Relaxed structures: PdNiGe2

One point defect at a time was put into PdNiGe2: Ni vacancy; Ni interstitial. The perfect cell has 32 atoms. Its lattice was held, and the atoms relaxed.

A neutral Ni vacancy in PdNiGe2 (Pmn21), 32-atom cell, relaxed in PBEsol:
31
Lattice="0 5.5739 5.9894 0 -5.5739 5.9894 6.9704 -5.5739 0" pbc="T T T"
Ge 3.513 -3.207 0.532
Pd 1.743 -1.461 1.125
Ni 5.298 -4.195 1.848
Ge 0.006 -0.294 2.464
Ge 1.743 -2.376 3.503
Ge 5.23 -2.365 3.512
Pd 3.502 -4.11 4.103
Pd 0.012 1.461 4.122
Ni 0.011 -1.377 4.848
Ni 3.474 -1.377 4.848
Ni 3.494 -6.957 4.867
Ni 6.962 -1.383 4.867
Ge 1.743 -5.276 5.477
Ge 5.235 -5.263 5.492
Ge 1.743 0.321 5.484
Ge 5.221 0.311 5.492
Ge 0.085 -3.222 6.526
Ge 3.4 -3.222 6.526
Ge 6.943 -3.207 6.521
Pd 5.253 -7.041 7.104
Pd 5.202 -1.467 7.104
Pd 1.743 -1.446 7.126
Ni 5.157 -4.195 7.838
Ni 1.743 1.375 7.836
Ge 3.479 -5.868 8.453
Ge 6.96 -5.882 8.493
Ge 3.496 -0.309 8.493
Ge 1.743 -2.368 9.506
Ge 5.226 -2.365 9.502
Pd 3.473 -4.113 10.111
Pd 6.954 -4.11 10.092

A neutral Ni interstitial in PdNiGe2 (Pmn21), 32-atom cell, relaxed in PBEsol:
33
Lattice="0 5.5739 5.9894 0 -5.5739 5.9894 6.9704 -5.5739 0" pbc="T T T"
Pd 1.708 -1.539 1.158
Ni 5.268 -4.23 1.866
Ge 6.94 -5.992 2.531
Ge 3.447 -0.418 2.531
Ge 1.708 -2.427 3.549
Ge 5.241 -2.402 3.54
Pd 6.897 -4.229 4.145
Pd 3.502 -4.112 4.123
Ni 6.932 -6.997 4.875
Ni 3.454 -1.423 4.875
Ni 3.464 -7.083 4.951
Ni 6.923 -1.51 4.951
Ge 5.132 -5.35 5.497
Ge 1.708 0.237 5.515
Ge 5.255 0.224 5.497
Ge 1.708 -5.231 5.665
Ge 6.947 -8.806 6.514
Ge 6.916 -3.295 6.525
Ge 3.44 -3.232 6.514
Ge 3.471 2.279 6.525
Pd 5.169 -7.117 7.116
Pd 1.708 -1.531 7.134
Pd 5.218 -1.544 7.116
Ni 1.708 1.388 7.82
Ni 1.708 -4.283 7.875
Ni 5.119 -4.23 7.855
Ge 6.803 -5.802 8.331
Ge 3.583 -0.228 8.331
Ge 5.146 -2.402 9.529
Ni 1.708 -0.388 9.547
Ge 1.708 -2.611 9.557
Pd 3.49 -4.229 10.135
Pd 6.884 -4.112 10.112
